Relaxed structures: ZnCdIn4O8

In ZnCdIn4O8, every Cd atom was replaced by Mg or Cu. Each began in the structure of ZnCdIn4O8, and the atoms and the lattice relaxed within its symmetry.

ZnCdIn4O8 (F-43m), relaxed in PBE (Quantum ESPRESSO):
{"group": "F-43m", "cell": {"a": 9.174}, "sites": [["Cd", "4d", 0.25, 0.25, 0.75], ["In", "16e", 0.1252, 0.1252, 0.1252], ["O", "16e", 0.1119, 0.1119, 0.8881], ["O", "16e", 0.1318, 0.1318, 0.3682], ["Zn", "4b", 0, 0, 0.5]]}

ZnCdIn4O8 (F-43m), relaxed in BLYP (SIESTA):
{"group": "F-43m", "cell": {"a": 9.351}, "sites": [["Cd", "4c", 0.25, 0.25, 0.25], ["In", "16e", 0.1252, 0.1252, 0.8748], ["O", "16e", 0.1122, 0.1122, 0.1122], ["O", "16e", 0.1317, 0.1317, 0.6317], ["Zn", "4b", 0, 0, 0.5]]}

MgZnIn4O8 (F-43m), relaxed in PBE (Quantum ESPRESSO):
{"group": "F-43m", "cell": {"a": 9.032}, "sites": [["In", "16e", 0.1246, 0.1246, 0.1246], ["Mg", "4d", 0.25, 0.25, 0.75], ["O", "16e", 0.1189, 0.1189, 0.8811], ["O", "16e", 0.1312, 0.1312, 0.3688], ["Zn", "4b", 0, 0, 0.5]]}

MgZnIn4O8 (F-43m), relaxed in BLYP (SIESTA):
{"group": "F-43m", "cell": {"a": 9.208}, "sites": [["In", "16e", 0.1246, 0.1246, 0.1246], ["Mg", "4d", 0.25, 0.25, 0.75], ["O", "16e", 0.1189, 0.1189, 0.8811], ["O", "16e", 0.1311, 0.1311, 0.3689], ["Zn", "4b", 0, 0, 0.5]]}

ZnCuIn4O8 (F-43m), spin-polarized, relaxed in BLYP (SIESTA):
{"group": "F-43m", "cell": {"a": 9.211}, "sites": [["Cu", "4d", 0.25, 0.25, 0.75], ["In", "16e", 0.1251, 0.1251, 0.1251], ["O", "16e", 0.1187, 0.1187, 0.8813], ["O", "16e", 0.1313, 0.1313, 0.3687], ["Zn", "4b", 0, 0, 0.5]]}

MgZnIn4O8 (F-43m), held on the lattice of ZnCdIn4O8, relaxed in PBE (Quantum ESPRESSO):
{"group": "F-43m", "cell": {"a": 9.174}, "sites": [["In", "16e", 0.1245, 0.1245, 0.8755], ["Mg", "4c", 0.25, 0.25, 0.25], ["O", "16e", 0.1179, 0.1179, 0.1179], ["O", "16e", 0.1321, 0.1321, 0.6321], ["Zn", "4b", 0, 0, 0.5]]}

MgZnIn4O8 (F-43m), held on the lattice of ZnCdIn4O8, relaxed in BLYP (SIESTA):
{"group": "F-43m", "cell": {"a": 9.352}, "sites": [["In", "16e", 0.1245, 0.1245, 0.8755], ["Mg", "4c", 0.25, 0.25, 0.25], ["O", "16e", 0.1179, 0.1179, 0.1179], ["O", "16e", 0.1319, 0.1319, 0.6319], ["Zn", "4b", 0, 0, 0.5]]}
